Crystal record: HfSnC2 (Cm)

HfSnC2 was modelled from SiC (P63mc) by relaxing it anew from the wurtzite structure, then replacing Si by Sn, then replacing 50% of the Sn by Hf in an ordered pattern.

How was it computed?
The geometry is from PBE (VASP, 520 eV cutoff) under symmetry constraints. Single-point runs followed with the hybrid HSE06 (VASP) and SCAN (VASP). Values from the machine-learned potential PET-MAD-S 1.6 follow a separate relaxation.

Computing times, on virtual CPUs of a shared server
Method | k-points | One run
PBE (VASP) | 6×6×6 | 3.5 min on 6 CPUs
SCAN (VASP) | 6×6×6 | 9.1 min on 6 CPUs
HSE06 (VASP) | 3×4×4 | 23 min on 16 CPUs
PET-MAD-S 1.6 | n/a | under 1 s on 1 CPU
One run is the wall time to compute the 12-atom cell from scratch, at fixed geometry with those k-points, plus any analysis of its bands, orbitals and charges, which differs between methods.

The formation energy's elemental references include diamond-cubic C.

Where are the atoms?
The crystal is monoclinic, Cm (No. 8), with a = 6.287 Å, b = 10.943 Å, c = 5.660 Å, β = 90.1°. Its sites are C 2a (0.334, 0, 0.887), 4b (0.338, 0.3346, 0.876), 4b (0.498, 0.1673, 0.385), 2a (0.995, 0, 0.377); Sn 2a (0.332, 0, 0.498), 4b (0.002, 0.3332, 0.996); Hf 4b (0.332, 0.3338, 0.490), 2a (0.000, 0, 0.992). Hf has 4 C at 2.18 to 2.19 Å; Sn has 4 C at 2.20 to 2.22 Å.

What does the calculation predict?
Property | Method and value
Band gap (eV) | PBE gives 1.79, HSE06 gives 2.64, SCAN gives 2.07
Formation energy (eV/atom) | PBE gives 0.227, PET-MAD-S 1.6 gives 0.126
Volume per atom (Å³) | PBE gives 16.23, PET-MAD-S 1.6 gives 15.89
Bulk modulus (GPa) | PET-MAD-S 1.6 gives 147

In PBE the gap is indirect.

What is known of its stability?
At 0 K, PET-MAD-S 1.6 finds no imaginary vibration at the zone centre. In PBE it is unstable against its elements.